Relaxed structures: NbN

In NbN, every Nb atom was replaced by Cr or Ta. Each began in the structure of NbN, and the atoms and the lattice relaxed within its symmetry.

CrN (Fm-3m), held on the lattice of NbN, spin-polarized, relaxed in PBE (GPAW):
{"group": "Fm-3m", "cell": {"a": 4.41}, "sites": [["Cr", "4b", 0, 0, 0.5], ["N", "4a", 0, 0, 0]]}
